Computed properties of In3GaAl2P6 (Pmm2)

This crystal was derived from In3GaAl2Sb6 (Pmm2; itself made from AlSb by substitution) by replacing Sb by P.

Structure relaxed by r2SCAN in the program VASP. Also run on that structure: G0W0@r2SCAN (VASP).

Computing times, on virtual CPUs of a shared Intel Xeon server
Method | k-points | One run
r2SCAN (VASP) | 7×2×5 | 3.7 min on 2 CPUs
mBEEF (VASP) | 7×2×5 | 7.1 min on 1 CPU
SOGGA11-X (VASP) | 4×1×3 | 2.5 min on 8 CPUs
HSE06 (VASP) | 4×1×3 | 2.2 min on 8 CPUs
G0W0@r2SCAN (VASP) | 4×2×3 | 25 min on 16 CPUs
One run is the wall time to compute the 12-atom cell from scratch, at fixed geometry with those k-points, plus any analysis of its bands, orbitals and charges, which differs between methods.

The G0W0@r2SCAN gap is rough, as its basis and k-mesh aren't fully converged. The formation energy's elemental references include orthorhombic P. The thermal expansion is from quasi-harmonic theory to first order, for the perfect crystal. Against 74 measured crystals, r2SCAN's mean coefficient was typically 10% off, and one time in ten 30% or more. PBEsol's was no worse, at 9% and 21%. The phonons were computed in supercells, with k-meshes of their own. The learned potential's expansion is only a rough guide: typically 10% off PBEsol's, and at times a third or more.

Property | Method and value
Band gap (eV) | r2SCAN gives 1.89, G0W0@r2SCAN gives 2.24
Formation energy (eV/atom) | r2SCAN gives −0.502
Volume per atom (Å³) | r2SCAN gives 22.90
Mean linear thermal expansion coefficient at 300 K (10⁻⁶/K) | r2SCAN gives 4.14

In r2SCAN the valence edge is mainly P p. SOGGA11-X typically makes a semiconductor's gap 1.6 eV too wide. The hybrid SOGGA11-X in the program VASP disagrees on the band gap, giving 4.00 eV. The machine-learned potential PET-OMAD-S disagrees on the formation energy, giving −0.343 eV/atom.

At 0 K, r2SCAN finds no imaginary vibration at the zone centre.

data_In3GaAl2P6
_symmetry_space_group_name_H-M 'Pmm2'
_symmetry_Int_Tables_number 25
_cell_length_a 4.009
_cell_length_b 12.031
_cell_length_c 5.696
_cell_angle_alpha 90
_cell_angle_beta 90
_cell_angle_gamma 90
loop_
_atom_site_label
_atom_site_fract_x
_atom_site_fract_y
_atom_site_fract_z
Al1 0.5 0.1668 0.4996
Ga1 0.5 0.5 0.5007
In1 0 0.3334 0.0001
In2 0 0 0.9999
P1 0.5 0.3332 0.7281
P2 0 0.1667 0.2725
P3 0.5 0 0.7273
P4 0 0.5 0.2715